Crystal record: VNb2Cr2N5 (Imm2)

VNb2Cr2N5 was modelled from TaNb2Cr2N5 (Imm2; itself made from NbN by substitution) by replacing Ta by V.

Method
Structure relaxed by PBEsol in our DFT code. Also run on that structure: the hybrid HSE06 (our DFT code) and r2SCAN (VASP). Relaxed separately: the machine-learned potential MACE-MPA-0.

Computing times, on virtual CPUs of a shared Intel Xeon server
Method | k-points | One run
PBEsol (our DFT code) | 10×10×10 | 2.1 min on 2 CPUs
r2SCAN (VASP) | 10×10×10 | not given
TASK (VASP) | 10×10×10 | not given
HSE12 (our DFT code) | 6×6×6 | 2.3 min on 6 CPUs
HSE06 (our DFT code) | 10×10×10 | 3.2 min on 16 CPUs
MACE-MPA-0 | n/a | under 1 s on 1 CPU
PBEsol+DMFT (w2dynamics) | 12×12×12 | not given
One run is the wall time to compute the 10-atom cell from scratch, at fixed geometry with those k-points, plus any analysis of its bands, orbitals and charges, which differs between methods. DMFT's k-points and times are for primitive cells, which can have fewer atoms, and one run covers its bands and all the iterations of its loop.

A machine-learned potential finds that this structure, once disturbed, distorts and gains at least 16 meV per atom. HSE06 tends to make a metal's bands too wide and its moments too large, so a GGA is often nearer to measurement. The density of states is a broadened average over interpolated bands, and can be 20% or more from the value at the Fermi level itself. The spins were started parallel, and another order may lie lower.

Structure
Orthorhombic, Imm2 (No. 44), with a = 2.993 Å, b = 4.192 Å, c = 14.880 Å
N 2a (0, 0, 0.0053), 2a (0, 0, 0.5982), 2a (0, 0, 0.1984), 2a (0, 0, 0.8100), 2a (0, 0, 0.3872)
Cr 2b (1/2, 0, 0.2971), 2b (1/2, 0, 0.1015)
Nb 2b (0, 1/2, 0.2046), 2b (1/2, 0, 0.4921)
V 2b (0, 1/2, 0.4055)

Properties
Method | Formation energy (eV/atom) | Spin moment per atom (μB) | Volume per atom (Å³) | Density of states at E_F (states/eV per atom)
PBEsol | −0.901 | 0.46 | 9.34 | 0.59
HSE06 | n/a | 0.57 | n/a | 0.25
MACE-MPA-0 | −0.724 | n/a | 9.53 | n/a
r2SCAN | n/a | 0.61 | n/a | 0.38

It has no band gap in PBEsol, and the states at the Fermi level are mainly Cr d, V d and Nb d. It has none in HSE06 either. Dynamical mean-field theory (PBEsol+DMFT in w2dynamics; U = 5.7 eV and J = 0.7 eV on Cr d; U = 3.1 eV and J = 0.48 eV on Nb d; U = 5.8 eV and J = 0.64 eV on V d; a static U of 6 eV on N p) describes the paramagnet at 600 K. Such results depend on U and J, and some true Mott insulators stay metals. The paramagnet is a bad metal, in which d electrons of Cr scatter too strongly to form quasiparticles, so it has no mass enhancement. It has unscreened d moments of up to 2.4 μB.

Stability
At 0 K, MACE-MPA-0 finds it unstable, with imaginary vibration at the zone centre (down to 66i cm⁻¹).